Relaxed structures: HfTa2S2Se4

Biaxial strain was applied to HfTa2S2Se4 in the (0001) plane. Positive strain is tensile. Indices refer to the conventional cell of the ordered crystal (P3m1). The atoms and the rest of the lattice relaxed, so that the only stress is the imposed one.

HfTa2S2Se4 (P3m1), unstable to distortion according to a learned potential, relaxed in rev-vdW-DF2 (VASP):
{"group": "P3m1", "cell": {"a": 3.467, "c": 19.551}, "sites": [["Hf", "1a", 0, 0, 0.0011], ["S", "1b", "1/3", "2/3", 0.0817], ["S", "1b", "1/3", "2/3", 0.9202], ["Se", "1a", 0, 0, 0.5939], ["Se", "1a", 0, 0, 0.7655], ["Se", "1b", "1/3", "2/3", 0.2626], ["Se", "1b", "1/3", "2/3", 0.4341], ["Ta", "1a", 0, 0, 0.3482], ["Ta", "1b", "1/3", "2/3", 0.68]]}

HfTa2S2Se4 (P3m1), +1.5% biaxial strain in the (0001) plane, relaxed in r2SCAN+D3(BJ) (VASP):
{"group": "P3m1", "cell": {"a": 3.522, "c": 19.56}, "sites": [["Hf", "1a", 0, 0, 0.0004], ["S", "1b", "1/3", "2/3", 0.0796], ["S", "1b", "1/3", "2/3", 0.9212], ["Se", "1a", 0, 0, 0.5957], ["Se", "1a", 0, 0, 0.7633], ["Se", "1b", "1/3", "2/3", 0.2654], ["Se", "1b", "1/3", "2/3", 0.433], ["Ta", "1a", 0, 0, 0.3491], ["Ta", "1b", "1/3", "2/3", 0.6797]]}

HfTa2S2Se4 (P3m1), +1.5% biaxial strain in the (0001) plane, relaxed in rev-vdW-DF2 (VASP):
{"group": "P3m1", "cell": {"a": 3.519, "c": 19.476}, "sites": [["Hf", "1a", 0, 0, 0.0006], ["S", "1b", "1/3", "2/3", 0.0808], ["S", "1b", "1/3", "2/3", 0.9201], ["Se", "1a", 0, 0, 0.5946], ["Se", "1a", 0, 0, 0.7651], ["Se", "1b", "1/3", "2/3", 0.2634], ["Se", "1b", "1/3", "2/3", 0.434], ["Ta", "1a", 0, 0, 0.3486], ["Ta", "1b", "1/3", "2/3", 0.6801]]}

HfTa2S2Se4 (P3m1), +3% biaxial strain in the (0001) plane, relaxed in r2SCAN+D3(BJ) (VASP):
{"group": "P3m1", "cell": {"a": 3.575, "c": 19.493}, "sites": [["Hf", "1a", 0, 0, 0.9999], ["S", "1b", "1/3", "2/3", 0.0787], ["S", "1b", "1/3", "2/3", 0.921], ["Se", "1a", 0, 0, 0.5962], ["Se", "1a", 0, 0, 0.7628], ["Se", "1b", "1/3", "2/3", 0.2663], ["Se", "1b", "1/3", "2/3", 0.433], ["Ta", "1a", 0, 0, 0.3496], ["Ta", "1b", "1/3", "2/3", 0.6797]]}

HfTa2S2Se4 (P3m1), +3% biaxial strain in the (0001) plane, relaxed in rev-vdW-DF2 (VASP):
{"group": "P3m1", "cell": {"a": 3.571, "c": 19.371}, "sites": [["Hf", "1a", 0, 0, 0], ["S", "1b", "1/3", "2/3", 0.08], ["S", "1b", "1/3", "2/3", 0.9198], ["Se", "1a", 0, 0, 0.5951], ["Se", "1a", 0, 0, 0.7649], ["Se", "1b", "1/3", "2/3", 0.2642], ["Se", "1b", "1/3", "2/3", 0.434], ["Ta", "1a", 0, 0, 0.3489], ["Ta", "1b", "1/3", "2/3", 0.6803]]}

HfTa2S2Se4 (P3m1), +4.5% biaxial strain in the (0001) plane, relaxed in r2SCAN+D3(BJ) (VASP):
{"group": "P3m1", "cell": {"a": 3.627, "c": 19.416}, "sites": [["Hf", "1a", 0, 0, 0.9993], ["S", "1b", "1/3", "2/3", 0.0779], ["S", "1b", "1/3", "2/3", 0.9207], ["Se", "1a", 0, 0, 0.5967], ["Se", "1a", 0, 0, 0.7624], ["Se", "1b", "1/3", "2/3", 0.2673], ["Se", "1b", "1/3", "2/3", 0.4331], ["Ta", "1a", 0, 0, 0.3501], ["Ta", "1b", "1/3", "2/3", 0.6797]]}

HfTa2S2Se4 (P3m1), +4.5% biaxial strain in the (0001) plane, relaxed in rev-vdW-DF2 (VASP):
{"group": "P3m1", "cell": {"a": 3.623, "c": 19.203}, "sites": [["Hf", "1a", 0, 0, 0.9994], ["S", "1b", "1/3", "2/3", 0.0794], ["S", "1b", "1/3", "2/3", 0.9191], ["Se", "1a", 0, 0, 0.5955], ["Se", "1a", 0, 0, 0.765], ["Se", "1b", "1/3", "2/3", 0.2647], ["Se", "1b", "1/3", "2/3", 0.4343], ["Ta", "1a", 0, 0, 0.3493], ["Ta", "1b", "1/3", "2/3", 0.6805]]}

HfTa2S2Se4 (P3m1), +4.5% biaxial strain in the (0001) plane, other dimensions held, relaxed in r2SCAN+D3(BJ) (VASP):
{"group": "P3m1", "cell": {"a": 3.627, "c": 19.622}, "sites": [["Hf", "1a", 0, 0, 0.9991], ["S", "1b", "1/3", "2/3", 0.0769], ["S", "1b", "1/3", "2/3", 0.9212], ["Se", "1a", 0, 0, 0.5974], ["Se", "1a", 0, 0, 0.7615], ["Se", "1b", "1/3", "2/3", 0.2684], ["Se", "1b", "1/3", "2/3", 0.4327], ["Ta", "1a", 0, 0, 0.3505], ["Ta", "1b", "1/3", "2/3", 0.6796]]}

HfTa2S2Se4 (P3m1), +4.5% biaxial strain in the (0001) plane, other dimensions held, relaxed in rev-vdW-DF2 (VASP):
{"group": "P3m1", "cell": {"a": 3.623, "c": 19.551}, "sites": [["Hf", "1a", 0, 0, 0.9989], ["S", "1b", "1/3", "2/3", 0.0777], ["S", "1b", "1/3", "2/3", 0.92], ["Se", "1a", 0, 0, 0.5966], ["Se", "1a", 0, 0, 0.7635], ["Se", "1b", "1/3", "2/3", 0.2667], ["Se", "1b", "1/3", "2/3", 0.4336], ["Ta", "1a", 0, 0, 0.35], ["Ta", "1b", "1/3", "2/3", 0.6803]]}
